Relaxed structures: TaVH

Films of TaVH with (010) faces were cut to different thicknesses. Each has the bulk's composition, and bare surfaces. Indices refer to the conventional cell of the ordered crystal (Cm). The in-plane lattice was held at the bulk's, and all atoms relaxed.

The (010) surface of TaVH (Cm), 8.0 Å film, relaxed in PBEsol (Quantum ESPRESSO):
15
Lattice="4.4731 0.0045 0 -0.0207 4.597 0 0 0 19.4375" pbc="T T F"
H 3.601 3.089 6.234
Ta 1.409 3.058 6.63
V 3.619 1.231 6.713
H 4.06 0.287 8.101
Ta 1.444 0.849 8.099
V 3.624 3.145 8.076
V 3.628 0.867 9.719
H 4.018 2.617 9.719
Ta 1.438 3.123 9.719
H 4.06 0.287 11.337
Ta 1.444 0.849 11.338
V 3.624 3.145 11.362
V 3.619 1.231 12.725
Ta 1.409 3.058 12.807
H 3.601 3.089 13.203
